Relaxed structures: Nb5Au

In Nb5Au, every Nb atom was replaced by Ti, Hf or Ta. Each began in the structure of Nb5Au, and the atoms and the lattice relaxed within its symmetry.

Nb5Au (C2/m), relaxed in PBEsol:
{"group": "C2/m", "cell": {"a": 10.115, "b": 3.434, "c": 6.35, "beta": 108.09}, "sites": [["Au", "2c", 0, 0, 0.5], ["Nb", "2a", 0, 0, 0], ["Nb", "4i", 0.1645, 0.5, 0.8372], ["Nb", "4i", 0.1723, 0.5, 0.3288]]}

Ti5Au (C2/m), unstable to distortion according to a learned potential, relaxed in PBEsol:
{"group": "C2/m", "cell": {"a": 9.677, "b": 3.443, "c": 6.181, "beta": 108.78}, "sites": [["Au", "2c", 0, 0, 0.5], ["Ti", "2a", 0, 0, 0], ["Ti", "4i", 0.1686, 0.5, 0.3329], ["Ti", "4i", 0.1697, 0.5, 0.8398]]}

Hf5Au (C2/m), relaxed in PBEsol:
{"group": "C2/m", "cell": {"a": 10.653, "b": 3.198, "c": 7.853, "beta": 112.85}, "sites": [["Au", "2c", 0, 0, 0.5], ["Hf", "2a", 0, 0, 0], ["Hf", "4i", 0.1541, 0.5, 0.3447], ["Hf", "4i", 0.1752, 0.5, 0.8258]]}

Hf5Au (C2/m), held on the lattice of Nb5Au, relaxed in r2SCAN:
{"group": "C2/m", "cell": {"a": 10.216, "b": 3.464, "c": 6.395, "beta": 108.15}, "sites": [["Au", "2c", 0, 0, 0.5], ["Hf", "2a", 0, 0, 0], ["Hf", "4i", 0.1621, 0.5, 0.3379], ["Hf", "4i", 0.1693, 0.5, 0.8321]]}

Hf5Au (started in C2/m), held on the lattice of Nb5Au, relaxed in PBEsol:
{"group": "P-1", "cell": {"a": 3.434, "b": 5.341, "c": 6.349, "alpha": 72.9, "beta": 89.98, "gamma": 71.26}, "sites": [["Au", "1b", 0, 0, 0.5], ["Hf", "1a", 0, 0, 0], ["Hf", "2i", 0.331, 0.338, 0.1677], ["Hf", "2i", 0.3366, 0.3267, 0.6629]]}
